Relaxed structures: FeS2

One point defect at a time was put into FeS2: Fe vacancy; S vacancy; Fe interstitial. The perfect cell has 24 atoms. Its lattice was held, and the atoms relaxed.

A neutral Fe vacancy in FeS2 (Pnnm), 24-atom cell, relaxed in PBEsol (GPAW):
{"group": "C2/m", "cell": {"a": 8.761, "b": 13.421, "c": 6.916, "beta": 129.3}, "sites": [["Fe", "2b", 0, 0.5, 0], ["Fe", "4g", 0, 0.2451, 0], ["Fe", "4h", 0, 0.1272, 0.5], ["Fe", "4h", 0, 0.3754, 0.5], ["S", "4i", 0.21, 0.5, 0.6233], ["S", "4i", 0.2112, 0, 0.6202], ["S", "8j", 0.0879, 0.374, 0.8796], ["S", "8j", 0.0909, 0.1269, 0.8738], ["S", "8j", 0.2108, 0.2515, 0.6239]]}

A neutral Fe vacancy in FeS2 (Pnnm), 24-atom cell, relaxed in LDA (CP2K):
{"group": "C2/m", "cell": {"a": 8.704, "b": 13.28, "c": 6.862, "beta": 129.36}, "sites": [["Fe", "2b", 0, 0.5, 0], ["Fe", "4g", 0, 0.2451, 0], ["Fe", "4h", 0, 0.1271, 0.5], ["Fe", "4h", 0, 0.3755, 0.5], ["S", "4i", 0.2104, 0.5, 0.6246], ["S", "4i", 0.211, 0, 0.6206], ["S", "8j", 0.0874, 0.3741, 0.8791], ["S", "8j", 0.0902, 0.1268, 0.8732], ["S", "8j", 0.2105, 0.2515, 0.6242]]}

A neutral S vacancy in FeS2 (Pnnm), 24-atom cell, relaxed in PBEsol (GPAW):
23
Lattice="-4.3806 5.3513 0 -4.3806 -5.3513 0 4.3806 0 6.7106" pbc="T T T"
S -5.131 -2.138 0
Fe -0.058 -0.063 0
Fe -4.361 0.005 0
S -3.449 2.005 0
S -5.32 3.353 0
S -5.68 0.684 1.638
Fe -2.148 -2.636 1.699
S -3.1 -0.662 1.689
S -1.302 0.68 1.685
Fe -2.193 2.681 1.715
S -3.111 4.677 1.66
S -3.494 -3.346 3.334
S -0.918 -1.987 3.355
Fe -4.392 0 3.358
Fe -0.012 0 3.352
S -3.494 2.005 3.377
S -0.918 3.364 3.356
S -1.302 -4.672 5.026
Fe -2.193 -2.67 4.996
S 1.281 -0.662 5.022
Fe -2.148 2.715 5.011
S -3.111 -0.675 5.05
S -1.3 0.684 5.073

A neutral S vacancy in FeS2 (Pnnm), 24-atom cell, relaxed in LDA (CP2K):
23
Lattice="-4.3522 5.3054 0 -4.3522 -5.3054 0 4.3522 0 6.64" pbc="T T T"
S -5.099 -2.118 0
Fe -0.059 -0.067 0
Fe -4.333 0.006 0
S -3.425 1.986 0
S -5.292 3.326 0
S -5.643 0.681 1.619
S -3.092 4.635 1.641
Fe -2.132 -2.613 1.683
S -3.082 -0.66 1.67
S -1.29 0.677 1.666
Fe -2.178 2.658 1.7
S -3.47 -3.32 3.298
S -0.913 -1.967 3.318
Fe -4.363 0 3.323
Fe -0.011 0 3.317
S -3.47 1.986 3.342
S -0.913 3.338 3.322
Fe -2.178 -2.647 4.94
S -1.29 -4.628 4.974
S -3.092 -0.671 4.999
S 1.27 -0.66 4.97
S -1.29 0.681 5.021
Fe -2.132 2.693 4.957

A neutral Fe interstitial in FeS2 (Pnnm), 24-atom cell, relaxed in r2SCAN (VASP):
25
Lattice="-4.4282 5.401 0 -4.4282 -5.401 0 4.4282 0 6.7602" pbc="T T T"
S -3.326 -3.502 0.006
S -5.517 -1.878 0.005
Fe -2.059 -2.772 1.69
Fe -4.421 -2.689 1.69
S -3.215 -0.771 1.69
S -5.68 0.665 1.69
S -1.197 0.793 1.69
Fe -2.355 2.793 1.69
S -3.163 4.757 1.69
S -3.326 -3.502 3.374
S -0.863 -2.021 3.407
Fe -4.475 0.033 3.409
Fe 0.061 -0.012 3.409
S -3.551 2.042 3.407
S -1.089 3.523 3.375
S -3.116 -0.667 5.027
S -1.299 0.688 5.027
S -1.299 -4.713 5.113
Fe -2.207 -2.69 5.07
S 1.312 -0.667 5.113
Fe -2.207 2.711 5.07
Fe -4.368 -0.012 6.732
Fe -0.047 0.033 6.732
S 0.877 2.042 6.733
S -0.863 3.38 6.733

A neutral Fe interstitial in FeS2 (Pnnm), 24-atom cell, relaxed in PBEsol (GPAW):
25
Lattice="-4.3806 5.3513 0 -4.3806 -5.3513 0 4.3806 0 6.7106" pbc="T T T"
S -3.281 -3.473 0.005
S -5.467 -1.857 0.004
Fe -4.374 -2.664 1.678
Fe -2.02 -2.733 1.678
S -3.157 -0.747 1.678
S -5.592 0.67 1.678
S -1.207 0.769 1.678
Fe -2.347 2.753 1.678
S -3.156 4.702 1.678
S -3.281 -3.473 3.35
S -0.88 -1.983 3.386
Fe -4.411 0.029 3.384
Fe 0.044 -0.009 3.384
S -3.487 2.004 3.387
S -1.086 3.494 3.351
Fe -2.183 -2.665 5.033
S -3.105 -0.676 5
S -1.262 0.696 5.001
Fe -2.183 2.686 5.033
S -1.262 -4.655 5.065
S 1.276 -0.676 5.066
Fe -4.337 -0.009 6.682
Fe -0.03 0.029 6.682
S 0.894 2.004 6.679
S -0.88 3.368 6.679

A neutral Fe interstitial in FeS2 (Pnnm), 24-atom cell, relaxed in LDA (CP2K):
25
Lattice="-4.3522 5.3054 0 -4.3522 -5.3054 0 4.3522 0 6.64" pbc="T T T"
S -3.265 -3.442 0.005
S -5.426 -1.843 0.005
Fe -2.012 -2.708 1.66
Fe -4.345 -2.641 1.66
S -3.137 -0.741 1.66
S -5.556 0.669 1.66
S -1.199 0.763 1.66
Fe -2.326 2.728 1.66
S -3.135 4.657 1.66
S -3.265 -3.442 3.315
S -0.876 -1.964 3.349
Fe -4.381 0.028 3.347
Fe 0.043 -0.007 3.348
S -3.462 1.984 3.349
S -1.074 3.462 3.315
S -3.088 -0.673 4.947
S -1.251 0.693 4.947
S -1.251 -4.612 5.013
Fe -2.169 -2.643 4.98
S 1.264 -0.673 5.013
Fe -2.169 2.663 4.98
Fe -4.31 -0.007 6.613
Fe -0.029 0.028 6.613
S 0.89 1.984 6.611
S -0.876 3.341 6.611
